Computed properties of In5NAsPSb2 (Pm)

This crystal was derived from In5NP2Sb2 (R3m; itself made from InP by substitution) by replacing 50% of the P by As in an ordered pattern.

The geometry is from PBEsol (VASP, 520 eV cutoff) under symmetry constraints.

Computing times, on virtual CPUs of a shared Intel Xeon server
Method | k-points | One run
PBEsol (VASP) | 8×5×2 | 4.6 min on 16 CPUs
r2SCAN (VASP) | 8×5×2 | 6.8 min on 16 CPUs
TM (VASP) | 8×5×2 | 34 min on 16 CPUs
One run is the wall time to compute the 20-atom cell from scratch, at fixed geometry with those k-points, plus any analysis of its bands, orbitals and charges, which differs between methods.

A machine-learned potential finds that this structure, once disturbed, distorts and gains at least 33 meV per atom. The formation energy's elemental references include orthorhombic P. The density of states is a broadened average over interpolated bands, and can be 20% or more from the value at the Fermi level itself. The k-mesh alone can make changes of about 3% in the density of states, so its trend here is hardly resolved.

Method | Formation energy (eV/atom) | Volume per atom (Å³) | Density of states within 0.4 eV of E_F (states/eV per atom)
PBEsol | 0.077 | 27.26 | 0.13

It has no band gap in PBEsol. The machine-learned potential MACE-MPA-0 has no result, as it relaxes the crystal to another structure.

In PBEsol it is unstable against its elements.

The crystal is monoclinic (Pm). Its primitive cell in fractional coordinates:
a, b, c = 4.23, 7.319, 17.775 Å; α, β, γ = 97.84°, 90°, 90°
N 0.5 0.851 0.0505
N 0 0.349 0.0505
As 0 0.9585 0.8748
As 0 0.7408 0.2259
P 0.5 0.4588 0.877
P 0.5 0.2416 0.2228
In 0 0.0094 0.0253
In 0.5 0.5071 0.0245
In 0.5 0.1166 0.8265
In 0 0.6023 0.83
In 0 0.2015 0.5951
In 0.5 0.6986 0.5999
In 0 0.7894 0.3727
In 0.5 0.2888 0.3651
In 0.5 0.8952 0.1725
In 0 0.3861 0.1726
Sb 0.5 0.0589 0.6653
Sb 0 0.5542 0.6692
Sb 0 0.1501 0.4378
Sb 0.5 0.6422 0.442